Relaxed structures: Zn2SSe

One point defect at a time was put into Zn2SSe: S vacancy (site 2 of 3); Zn vacancy (site 2 of 6); S-on-Se antisite (site 3 of 3). The perfect cell has 24 atoms. Its lattice was held, and the atoms relaxed.

A neutral S vacancy (site 2 of 3) in Zn2SSe (Pm), 24-atom cell, relaxed in r2SCAN:
23
Lattice="0 7.8156 0 6.77 3.9078 0.0045 -0.0063 -3.9078 -9.5665" pbc="T T T"
Zn 3.436 1.954 -9.556
Zn 3.397 5.862 -9.509
S 3.446 1.954 -7.22
S 3.604 5.862 -7.154
Se 0.036 0.026 -7.126
Se 0.036 3.882 -7.126
Zn 2.406 -0.065 -6.509
Zn 2.406 3.973 -6.509
Zn 5.628 1.954 -6.373
Zn 5.854 5.862 -5.796
Se 2.241 0.045 -4.061
Se 2.241 3.863 -4.061
S 5.665 1.954 -3.977
Zn 0.514 1.954 -3.626
Zn 1.15 5.862 -3.225
Zn 4.382 3.627 -3.045
Zn 4.382 8.096 -3.045
Se 1.098 1.954 -0.975
S 4.515 3.905 -0.78
Se 1.137 5.862 -0.801
S 4.515 7.818 -0.78
Zn 6.739 3.943 0.004
Zn 6.739 7.78 0.004

A neutral S vacancy (site 2 of 3) in Zn2SSe (Pm), 24-atom cell, relaxed in PBEsol:
23
Lattice="0 7.7696 0 6.7291 3.8848 0.0036 -0.0051 -3.8848 -9.5108" pbc="T T T"
Zn 6.691 0.035 -9.505
Zn 3.421 1.942 -9.501
Zn 6.691 3.85 -9.505
Zn 3.387 5.827 -9.464
S 3.426 1.942 -7.177
Se 0.035 0.033 -7.077
Se 0.035 3.852 -7.077
S 3.589 5.827 -7.109
Zn 2.394 -0.061 -6.466
Zn 2.394 3.946 -6.466
Zn 5.594 1.942 -6.331
Zn 5.783 5.827 -5.777
Se 2.218 0.06 -4.033
S 5.639 1.942 -3.959
Se 2.218 3.825 -4.033
Zn 0.492 1.942 -3.586
Zn 1.147 5.827 -3.213
Zn 4.377 3.63 -3.042
Zn 4.377 8.025 -3.042
Se 1.094 1.942 -0.974
S 4.49 3.884 -0.776
Se 1.132 5.827 -0.796
S 4.49 7.771 -0.776

A neutral Zn vacancy (site 2 of 6) in Zn2SSe (Pm), 24-atom cell, relaxed in r2SCAN:
23
Lattice="0 7.8156 0 6.77 3.9078 0.0045 -0.0063 -3.9078 -9.5665" pbc="T T T"
S 3.398 1.954 -7.214
S 3.406 5.862 -7.222
Se 6.755 3.912 -7.147
Se 6.755 7.811 -7.147
Zn 2.363 -0.047 -6.489
Zn 2.363 3.954 -6.489
Zn 5.555 1.954 -6.294
Zn 5.503 5.862 -6.309
Se 2.277 0.006 -4.018
Se 2.277 3.902 -4.018
S 5.619 5.862 -3.956
S 5.596 1.954 -3.942
Zn 1.05 1.954 -3.172
Zn 1.051 5.862 -3.227
Zn 4.57 3.924 -3.084
Zn 4.57 7.799 -3.084
Se 1.218 1.954 -0.764
S 4.495 3.915 -0.795
Se 1.132 5.862 -0.784
S 4.495 7.808 -0.795
Zn 6.646 3.952 -0.034
Zn 3.521 5.862 -0.026
Zn 6.646 7.772 -0.034

A neutral Zn vacancy (site 2 of 6) in Zn2SSe (Pm), 24-atom cell, relaxed in PBEsol:
23
Lattice="0 7.7696 0 6.7291 3.8848 0.0036 -0.0051 -3.8848 -9.5108" pbc="T T T"
S 3.379 1.942 -7.178
S 3.39 5.827 -7.214
Se 6.716 3.89 -7.11
Se 6.716 7.764 -7.11
Zn 2.355 -0.05 -6.454
Zn 2.355 3.935 -6.454
Zn 5.521 1.942 -6.256
Zn 5.466 5.827 -6.267
Se 2.264 0.007 -3.997
Se 2.264 3.878 -3.997
S 5.557 1.942 -3.918
S 5.582 5.827 -3.928
Zn 1.041 5.827 -3.205
Zn 1.041 1.942 -3.142
Zn 4.542 3.902 -3.058
Zn 4.542 7.753 -3.058
S 4.45 3.868 -0.78
Se 1.125 5.827 -0.775
S 4.45 7.787 -0.78
Se 1.253 1.942 -0.744
Zn 6.601 3.944 -0.046
Zn 3.51 5.827 -0.035
Zn 6.601 7.711 -0.046

A neutral S-on-Se antisite (site 3 of 3) in Zn2SSe (Pm), 24-atom cell, relaxed in r2SCAN:
24
Lattice="0 7.8156 0 6.77 3.9078 0.0045 -0.0063 -3.9078 -9.5665" pbc="T T T"
S 3.394 1.954 -7.217
Se 6.748 3.917 -7.152
S 3.406 5.862 -7.21
Se 6.748 7.807 -7.152
Zn 2.322 -0.005 -6.457
Zn 2.322 3.913 -6.457
Zn 5.57 1.954 -6.305
Zn 5.563 5.862 -6.281
Se 2.278 -0.012 -4.01
Se 2.278 3.92 -4.01
S 5.624 1.954 -3.938
S 5.607 5.862 -3.937
Zn 1.069 1.954 -3.244
Zn 1.067 5.862 -3.152
Zn 4.564 3.901 -3.132
Zn 4.564 7.822 -3.132
Se 1.132 1.954 -0.801
S 4.51 3.91 -0.787
S 1.133 5.862 -0.797
S 4.51 7.813 -0.787
Zn 3.394 5.862 -0.015
Zn 6.731 7.871 -0.032
Zn 3.457 9.769 0.002
Zn 6.731 11.668 -0.032

A neutral S-on-Se antisite (site 3 of 3) in Zn2SSe (Pm), 24-atom cell, relaxed in PBEsol:
24
Lattice="0 7.7696 0 6.7291 3.8848 0.0036 -0.0051 -3.8848 -9.5108" pbc="T T T"
S 3.376 1.942 -7.176
S 3.388 5.827 -7.17
Se 6.709 3.894 -7.111
Se 6.709 7.76 -7.111
Zn 2.312 -0.005 -6.422
Zn 2.312 3.89 -6.422
Zn 5.536 1.942 -6.267
Zn 5.529 5.827 -6.242
Se 2.264 -0.013 -3.989
Se 2.264 3.898 -3.989
S 5.589 1.942 -3.916
S 5.571 5.827 -3.913
Zn 1.06 1.942 -3.227
Zn 4.537 3.878 -3.112
Zn 1.058 5.827 -3.133
Zn 4.537 7.777 -3.112
Se 1.126 1.942 -0.796
S 4.482 3.888 -0.782
S 1.128 5.827 -0.792
S 4.482 7.767 -0.782
Zn 3.373 5.827 -0.015
Zn 6.69 7.827 -0.034
Zn 3.439 9.712 0.001
Zn 6.69 11.597 -0.034
